Relaxed structures: K2OsO2Cl4

In K2OsO2Cl4, one Cl atom in 16 was replaced by Br or Te. All runs used one cell of 36 atoms, in which the atoms and the lattice relaxed.

K2OsO2Cl4 (I4/mmm), relaxed in HSE06 (our DFT code):
{"group": "I4/mmm", "cell": {"a": 7.129, "c": 8.849}, "sites": [["Cl", "8h", 0.2372, 0.2372, 0], ["K", "4d", 0, 0.5, 0.25], ["O", "4e", 0, 0, 0.1943], ["Os", "2a", 0, 0, 0]]}

K2OsO2Cl4 (I4/mmm), relaxed in PBEsol (our DFT code):
{"group": "I4/mmm", "cell": {"a": 7.0, "c": 8.582}, "sites": [["Cl", "8h", 0.241, 0.241, 0], ["K", "4d", 0, 0.5, 0.25], ["O", "4e", 0, 0, 0.2026], ["Os", "2a", 0, 0, 0]]}

K2OsO2Cl4 (I4/mmm), relaxed in r2SCAN (our DFT code):
{"group": "I4/mmm", "cell": {"a": 7.044, "c": 8.592}, "sites": [["Cl", "8h", 0.2411, 0.2411, 0], ["K", "4d", 0, 0.5, 0.25], ["O", "4e", 0, 0, 0.2018], ["Os", "2a", 0, 0, 0]]}

K2OsO2Cl4 (I4/mmm), relaxed in SG4 (VASP):
{"group": "I4/mmm", "cell": {"a": 7.076, "c": 8.776}, "sites": [["Cl", "8h", 0.2383, 0.2383, 0], ["K", "4d", 0, 0.5, 0.25], ["O", "4e", 0, 0, 0.1992], ["Os", "2a", 0, 0, 0]]}

K2OsO2Cl4 (I4/mmm), relaxed in r2SCAN+D3(BJ) (our DFT code):
{"group": "I4/mmm", "cell": {"a": 6.974, "c": 8.425}, "sites": [["Cl", "8h", 0.2432, 0.2432, 0], ["K", "4d", 0, 0.5, 0.25], ["O", "4e", 0, 0, 0.2058], ["Os", "2a", 0, 0, 0]]}

Br substituting for Cl in K2OsO2Cl4 (I4/mmm), 1 in 16, relaxed in HSE06 (our DFT code):
{"group": "Imm2", "cell": {"a": 10.167, "b": 17.791, "c": 10.07}, "sites": [["Br", "2a", 0, 0, 0.7529], ["Cl", "2a", 0, 0, 0.243], ["Cl", "2b", 0, 0.5, 0.2389], ["Cl", "2b", 0, 0.5, 0.7636], ["Cl", "4c", 0.235, 0.5, 0.9981], ["Cl", "4c", 0.2354, 0, 0.0022], ["Cl", "4d", 0, 0.2471, 0.2604], ["Cl", "4d", 0, 0.2523, 0.7356], ["Cl", "8e", 0.2353, 0.2498, 0.5011], ["K", "8e", 0.234, 0.3737, 0.2511], ["K", "8e", 0.2401, 0.1244, 0.2501], ["O", "4d", 0, 0.0965, 0.0097], ["O", "4d", 0, 0.1533, 0.494], ["O", "4d", 0, 0.346, 0.4869], ["O", "4d", 0, 0.4036, 0.0083], ["Os", "2a", 0, 0, 0.0023], ["Os", "2b", 0, 0.5, 0.9983], ["Os", "4d", 0, 0.2497, 0.5011]]}

Br substituting for Cl in K2OsO2Cl4 (I4/mmm), 1 in 16, relaxed in PBEsol (our DFT code):
{"group": "Imm2", "cell": {"a": 9.978, "b": 17.216, "c": 9.897}, "sites": [["Br", "2a", 0, 0, 0.7471], ["Cl", "2a", 0, 0, 0.2444], ["Cl", "2b", 0, 0.5, 0.2408], ["Cl", "2b", 0, 0.5, 0.7584], ["Cl", "4c", 0.2389, 0.5, 0.9979], ["Cl", "4c", 0.2394, 0, 0.0016], ["Cl", "4d", 0, 0.2471, 0.258], ["Cl", "4d", 0, 0.2508, 0.7403], ["Cl", "8e", 0.2392, 0.2492, 0.5019], ["K", "8e", 0.2374, 0.3736, 0.2527], ["K", "8e", 0.2441, 0.1246, 0.251], ["O", "4d", 0, 0.1009, 0.0051], ["O", "4d", 0, 0.1482, 0.4946], ["O", "4d", 0, 0.3498, 0.4894], ["O", "4d", 0, 0.3991, 0.0053], ["Os", "2a", 0, 0, 0.0013], ["Os", "2b", 0, 0.5, 0.9976], ["Os", "4d", 0, 0.249, 0.5018]]}

Br substituting for Cl in K2OsO2Cl4 (I4/mmm), 1 in 16, relaxed in r2SCAN (our DFT code):
{"group": "Imm2", "cell": {"a": 10.043, "b": 17.24, "c": 9.96}, "sites": [["Br", "2a", 0, 0, 0.7476], ["Cl", "2a", 0, 0, 0.2448], ["Cl", "2b", 0, 0.5, 0.2409], ["Cl", "2b", 0, 0.5, 0.7584], ["Cl", "4c", 0.2388, 0.5, 0.9978], ["Cl", "4c", 0.2394, 0, 0.0014], ["Cl", "4d", 0, 0.2473, 0.2579], ["Cl", "4d", 0, 0.2506, 0.7405], ["Cl", "8e", 0.2392, 0.2492, 0.502], ["K", "8e", 0.2368, 0.3736, 0.2523], ["K", "8e", 0.2435, 0.1246, 0.2505], ["O", "4d", 0, 0.1005, 0.0067], ["O", "4d", 0, 0.1487, 0.494], ["O", "4d", 0, 0.3494, 0.4895], ["O", "4d", 0, 0.3996, 0.0055], ["Os", "2a", 0, 0, 0.0012], ["Os", "2b", 0, 0.5, 0.9973], ["Os", "4d", 0, 0.249, 0.5021]]}

Br substituting for Cl in K2OsO2Cl4 (I4/mmm), 1 in 16, relaxed in r2SCAN+D3(BJ) (our DFT code):
{"group": "Imm2", "cell": {"a": 9.945, "b": 16.883, "c": 9.866}, "sites": [["Br", "2a", 0, 0, 0.2548], ["Cl", "2a", 0, 0, 0.7537], ["Cl", "2b", 0, 0.5, 0.2443], ["Cl", "2b", 0, 0.5, 0.7578], ["Cl", "4c", 0.2408, 0.5, 0.0023], ["Cl", "4c", 0.2415, 0, 0.9988], ["Cl", "4d", 0, 0.2473, 0.7432], ["Cl", "4d", 0, 0.2499, 0.2567], ["Cl", "8e", 0.2413, 0.249, 0.498], ["K", "8e", 0.2389, 0.3736, 0.7478], ["K", "8e", 0.2465, 0.1247, 0.7503], ["O", "4d", 0, 0.1027, 0.995], ["O", "4d", 0, 0.1463, 0.5041], ["O", "4d", 0, 0.3514, 0.5074], ["O", "4d", 0, 0.3974, 0.9966], ["Os", "2a", 0, 0, 0.9989], ["Os", "2b", 0, 0.5, 0.0028], ["Os", "4d", 0, 0.2487, 0.4977]]}

Te substituting for Cl in K2OsO2Cl4 (I4/mmm), 1 in 16, spin-polarized, relaxed in HSE06 (our DFT code):
{"group": "Imm2", "cell": {"a": 10.392, "b": 18.378, "c": 9.905}, "sites": [["Cl", "2a", 0, 0, 0.2683], ["Cl", "2b", 0, 0.5, 0.2535], ["Cl", "2b", 0, 0.5, 0.7709], ["Cl", "4c", 0.2298, 0.5, 0.0067], ["Cl", "4c", 0.2311, 0, 0.9882], ["Cl", "4d", 0, 0.2367, 0.2569], ["Cl", "4d", 0, 0.273, 0.7361], ["Cl", "8e", 0.2304, 0.2538, 0.5024], ["K", "8e", 0.2052, 0.3671, 0.2476], ["K", "8e", 0.2203, 0.1178, 0.2441], ["O", "4d", 0, 0.0911, 0.0197], ["O", "4d", 0, 0.1611, 0.51], ["O", "4d", 0, 0.345, 0.4599], ["O", "4d", 0, 0.407, 0.0261], ["Os", "2a", 0, 0, 0.9838], ["Os", "2b", 0, 0.5, 0.0075], ["Os", "4d", 0, 0.2541, 0.5034], ["Te", "2a", 0, 0, 0.7257]]}

Te substituting for Cl in K2OsO2Cl4 (I4/mmm), 1 in 16, spin-polarized, relaxed in PBEsol (our DFT code):
{"group": "Imm2", "cell": {"a": 10.077, "b": 17.644, "c": 9.767}, "sites": [["Cl", "2a", 0, 0, 0.257], ["Cl", "2b", 0, 0.5, 0.2529], ["Cl", "2b", 0, 0.5, 0.7644], ["Cl", "4c", 0.2363, 0.5, 0.004], ["Cl", "4c", 0.2376, 0, 0.9887], ["Cl", "4d", 0, 0.2407, 0.255], ["Cl", "4d", 0, 0.2562, 0.7431], ["Cl", "8e", 0.2369, 0.2485, 0.5034], ["K", "8e", 0.217, 0.3678, 0.2549], ["K", "8e", 0.2276, 0.1202, 0.2454], ["O", "4d", 0, 0.0965, 0.013], ["O", "4d", 0, 0.1501, 0.4991], ["O", "4d", 0, 0.3461, 0.4766], ["O", "4d", 0, 0.4019, 0.0216], ["Os", "2a", 0, 0, 0.9783], ["Os", "2b", 0, 0.5, 0.0052], ["Os", "4d", 0, 0.2484, 0.5043], ["Te", "2a", 0, 0, 0.7168]]}

Te substituting for Cl in K2OsO2Cl4 (I4/mmm), 1 in 16, spin-polarized, relaxed in r2SCAN (our DFT code):
{"group": "Imm2", "cell": {"a": 10.195, "b": 17.692, "c": 9.836}, "sites": [["Cl", "2a", 0, 0, 0.2633], ["Cl", "2b", 0, 0.5, 0.2518], ["Cl", "2b", 0, 0.5, 0.7632], ["Cl", "4c", 0.2349, 0.5, 0.0027], ["Cl", "4c", 0.2366, 0, 0.9897], ["Cl", "4d", 0, 0.2412, 0.254], ["Cl", "4d", 0, 0.2577, 0.7423], ["Cl", "8e", 0.2358, 0.2494, 0.5031], ["K", "8e", 0.2148, 0.3681, 0.2532], ["K", "8e", 0.2264, 0.12, 0.2463], ["O", "4d", 0, 0.0956, 0.0167], ["O", "4d", 0, 0.1519, 0.498], ["O", "4d", 0, 0.3464, 0.4751], ["O", "4d", 0, 0.4025, 0.0206], ["Os", "2a", 0, 0, 0.9807], ["Os", "2b", 0, 0.5, 0.0033], ["Os", "4d", 0, 0.2495, 0.5042], ["Te", "2a", 0, 0, 0.7208]]}

Te substituting for Cl in K2OsO2Cl4 (I4/mmm), 1 in 16, spin-polarized, relaxed in r2SCAN+D3(BJ) (our DFT code):
{"group": "Imm2", "cell": {"a": 10.032, "b": 17.276, "c": 9.778}, "sites": [["Cl", "2a", 0, 0, 0.2608], ["Cl", "2b", 0, 0.5, 0.2497], ["Cl", "2b", 0, 0.5, 0.7588], ["Cl", "4c", 0.2382, 0.5, 0.0009], ["Cl", "4c", 0.2402, 0, 0.9898], ["Cl", "4d", 0, 0.2415, 0.2551], ["Cl", "4d", 0, 0.2551, 0.7458], ["Cl", "8e", 0.2393, 0.2485, 0.5037], ["K", "8e", 0.2197, 0.368, 0.2548], ["K", "8e", 0.2327, 0.1206, 0.245], ["O", "4d", 0, 0.0982, 0.0149], ["O", "4d", 0, 0.1486, 0.4992], ["O", "4d", 0, 0.3483, 0.4806], ["O", "4d", 0, 0.4001, 0.0162], ["Os", "2a", 0, 0, 0.9805], ["Os", "2b", 0, 0.5, 0.0011], ["Os", "4d", 0, 0.2486, 0.5054], ["Te", "2a", 0, 0, 0.719]]}
